Relaxed structures: SrHOI

In SrHOI, one I atom in 8 was replaced by S or Te. All runs used one cell of 32 atoms, in which the atoms and the lattice relaxed.

SrHOI (P63mc), relaxed in r2SCAN+rVV10 (our DFT code):
{"group": "P6_3mc", "cell": {"a": 4.247, "c": 11.421}, "sites": [["H", "2a", 0, 0, 0.1381], ["I", "2b", "1/3", "2/3", 0.2997], ["O", "2a", 0, 0, 0.0532], ["Sr", "2b", "1/3", "2/3", 0.0017]]}

SrHOI (P63mc), relaxed in LDA (SIESTA):
{"group": "P6_3mc", "cell": {"a": 4.125, "c": 11.203}, "sites": [["H", "2a", 0, 0, 0.1434], ["I", "2b", "1/3", "2/3", 0.2957], ["O", "2a", 0, 0, 0.0543], ["Sr", "2b", "1/3", "2/3", 0.9995]]}

S substituting for I in SrHOI (P63mc), 1 in 8, spin-polarized, relaxed in r2SCAN (our DFT code):
{"group": "P3m1", "cell": {"a": 8.497, "c": 11.427}, "sites": [["H", "1b", "1/3", "2/3", 0.1368], ["H", "1b", "1/3", "2/3", 0.6322], ["H", "3d", 0.333, 0.1665, 0.6367], ["H", "3d", 0.3419, 0.171, 0.1413], ["I", "1c", "2/3", "1/3", 0.7986], ["I", "3d", 0.1638, 0.3277, 0.8005], ["I", "3d", 0.5007, 0.0014, 0.2976], ["O", "1b", "1/3", "2/3", 0.0521], ["O", "1b", "1/3", "2/3", 0.5475], ["O", "3d", 0.3344, 0.1672, 0.5519], ["O", "3d", 0.3364, 0.1682, 0.0566], ["S", "1a", 0, 0, 0.309], ["Sr", "1a", 0, 0, 0.0212], ["Sr", "1c", "2/3", "1/3", 0.5029], ["Sr", "3d", 0.0003, 0.5001, 0.9986], ["Sr", "3d", 0.1635, 0.3271, 0.4975]]}

S substituting for I in SrHOI (P63mc), 1 in 8, spin-polarized, relaxed in PBEsol (our DFT code):
{"group": "P3m1", "cell": {"a": 8.362, "c": 11.322}, "sites": [["H", "1b", "1/3", "2/3", 0.1391], ["H", "1b", "1/3", "2/3", 0.6321], ["H", "3d", 0.3327, 0.1663, 0.6391], ["H", "3d", 0.3448, 0.1724, 0.1443], ["I", "1c", "2/3", "1/3", 0.797], ["I", "3d", 0.1631, 0.3262, 0.7995], ["I", "3d", 0.501, 0.0021, 0.2952], ["O", "1b", "1/3", "2/3", 0.0525], ["O", "1b", "1/3", "2/3", 0.5454], ["O", "3d", 0.3347, 0.1674, 0.5524], ["O", "3d", 0.3379, 0.169, 0.0577], ["S", "1a", 0, 0, 0.3089], ["Sr", "1a", 0, 0, 0.0263], ["Sr", "1c", "2/3", "1/3", 0.5014], ["Sr", "3d", 0.0001, 0.5001, 0.9981], ["Sr", "3d", 0.1626, 0.3253, 0.4937]]}

S substituting for I in SrHOI (P63mc), 1 in 8, spin-polarized, relaxed in r2SCAN+rVV10 (our DFT code):
{"group": "P3m1", "cell": {"a": 8.438, "c": 11.346}, "sites": [["H", "1b", "1/3", "2/3", 0.1383], ["H", "1b", "1/3", "2/3", 0.6325], ["H", "3d", 0.3322, 0.1661, 0.6377], ["H", "3d", 0.341, 0.1705, 0.1427], ["I", "1c", "2/3", "1/3", 0.798], ["I", "3d", 0.1639, 0.3279, 0.7999], ["I", "3d", 0.5008, 0.0015, 0.2967], ["O", "1b", "1/3", "2/3", 0.0529], ["O", "1b", "1/3", "2/3", 0.547], ["O", "3d", 0.3343, 0.1671, 0.5522], ["O", "3d", 0.3367, 0.1683, 0.0573], ["S", "1a", 0, 0, 0.3071], ["Sr", "1a", 0, 0, 0.0202], ["Sr", "1c", "2/3", "1/3", 0.5025], ["Sr", "3d", 0.0001, 0.5001, 0.9987], ["Sr", "3d", 0.1633, 0.3267, 0.4962]]}

S substituting for I in SrHOI (P63mc), 1 in 8, spin-polarized, relaxed in LDA (SIESTA):
{"group": "P3m1", "cell": {"a": 8.194, "c": 11.134}, "sites": [["H", "1b", "1/3", "2/3", 0.1427], ["H", "1b", "1/3", "2/3", 0.6362], ["H", "3d", 0.3331, 0.1666, 0.6434], ["H", "3d", 0.3431, 0.1715, 0.1481], ["I", "1c", "2/3", "1/3", 0.7934], ["I", "3d", 0.1627, 0.3255, 0.7958], ["I", "3d", 0.5007, 0.0014, 0.2918], ["O", "1b", "1/3", "2/3", 0.0532], ["O", "1b", "1/3", "2/3", 0.5466], ["O", "3d", 0.335, 0.1675, 0.5538], ["O", "3d", 0.3386, 0.1693, 0.0585], ["S", "1a", 0, 0, 0.3055], ["Sr", "1a", 0, 0, 0.0243], ["Sr", "1c", "2/3", "1/3", 0.4991], ["Sr", "3d", 0.1628, 0.3255, 0.4928], ["Sr", "3d", 0.5, 0, 0.9962]]}

Te substituting for I in SrHOI (P63mc), 1 in 8, spin-polarized, relaxed in r2SCAN (our DFT code):
{"group": "P3m1", "cell": {"a": 8.514, "c": 11.609}, "sites": [["H", "1b", "1/3", "2/3", 0.1367], ["H", "1b", "1/3", "2/3", 0.637], ["H", "3d", 0.3294, 0.1647, 0.1346], ["H", "3d", 0.3362, 0.1681, 0.6388], ["I", "1c", "2/3", "1/3", 0.8005], ["I", "3d", 0.1669, 0.3338, 0.8006], ["I", "3d", 0.5001, 0.0002, 0.3012], ["O", "1b", "1/3", "2/3", 0.0533], ["O", "1b", "1/3", "2/3", 0.5535], ["O", "3d", 0.3351, 0.1676, 0.5553], ["O", "3d", 0.3353, 0.1677, 0.0512], ["Sr", "1a", 0, 0, 0.0009], ["Sr", "1c", "2/3", "1/3", 0.5032], ["Sr", "3d", 0.1658, 0.3316, 0.5045], ["Sr", "3d", 0.5001, 0.0001, 0.001], ["Te", "1a", 0, 0, 0.2956]]}

Te substituting for I in SrHOI (P63mc), 1 in 8, spin-polarized, relaxed in PBEsol (our DFT code):
{"group": "P3m1", "cell": {"a": 8.373, "c": 11.496}, "sites": [["H", "1b", "1/3", "2/3", 0.1394], ["H", "1b", "1/3", "2/3", 0.6389], ["H", "3d", 0.3259, 0.1629, 0.1368], ["H", "3d", 0.3361, 0.1681, 0.6415], ["I", "1c", "2/3", "1/3", 0.799], ["I", "3d", 0.1673, 0.3345, 0.7987], ["I", "3d", 0.5004, 0.0008, 0.2994], ["O", "1b", "1/3", "2/3", 0.054], ["O", "1b", "1/3", "2/3", 0.5534], ["O", "3d", 0.3349, 0.1675, 0.0515], ["O", "3d", 0.3351, 0.1675, 0.5561], ["Sr", "1a", 0, 0, 0.9989], ["Sr", "1c", "2/3", "1/3", 0.5027], ["Sr", "3d", 0.1656, 0.3312, 0.5034], ["Sr", "3d", 0.5001, 0.0001, 0], ["Te", "1a", 0, 0, 0.2939]]}

Te substituting for I in SrHOI (P63mc), 1 in 8, spin-polarized, relaxed in r2SCAN+rVV10 (our DFT code):
{"group": "P3m1", "cell": {"a": 8.455, "c": 11.519}, "sites": [["H", "1b", "1/3", "2/3", 0.138], ["H", "1b", "1/3", "2/3", 0.638], ["H", "3d", 0.3285, 0.1642, 0.1356], ["H", "3d", 0.3364, 0.1682, 0.6399], ["I", "1c", "2/3", "1/3", 0.7996], ["I", "3d", 0.1671, 0.3341, 0.7996], ["I", "3d", 0.5, 0, 0.3], ["O", "1b", "1/3", "2/3", 0.0539], ["O", "1b", "1/3", "2/3", 0.5538], ["O", "3d", 0.3351, 0.1675, 0.5557], ["O", "3d", 0.3351, 0.1676, 0.0516], ["Sr", "1a", 0, 0, 0.9999], ["Sr", "1c", "2/3", "1/3", 0.5027], ["Sr", "3d", 0.1658, 0.3315, 0.5041], ["Sr", "3d", 0.5, 0.0001, 0.0008], ["Te", "1a", 0, 0, 0.2947]]}

Te substituting for I in SrHOI (P63mc), 1 in 8, spin-polarized, relaxed in HSE06 (VASP):
{"group": "P3m1", "cell": {"a": 8.512, "c": 11.676}, "sites": [["H", "1b", "1/3", "2/3", 0.1364], ["H", "1b", "1/3", "2/3", 0.6371], ["H", "3d", 0.3298, 0.1649, 0.1344], ["H", "3d", 0.3362, 0.1681, 0.6386], ["I", "1c", "2/3", "1/3", 0.8009], ["I", "3d", 0.1669, 0.3338, 0.8012], ["I", "3d", 0.5, 0, 0.3019], ["O", "1b", "1/3", "2/3", 0.0534], ["O", "1b", "1/3", "2/3", 0.5541], ["O", "3d", 0.335, 0.1675, 0.5556], ["O", "3d", 0.3354, 0.1677, 0.0515], ["Sr", "1a", 0, 0, 0.0005], ["Sr", "1c", "2/3", "1/3", 0.5024], ["Sr", "3d", 0.1659, 0.3317, 0.5041], ["Sr", "3d", 0.5001, 0.0002, 0.0002], ["Te", "1a", 0, 0, 0.2956]]}
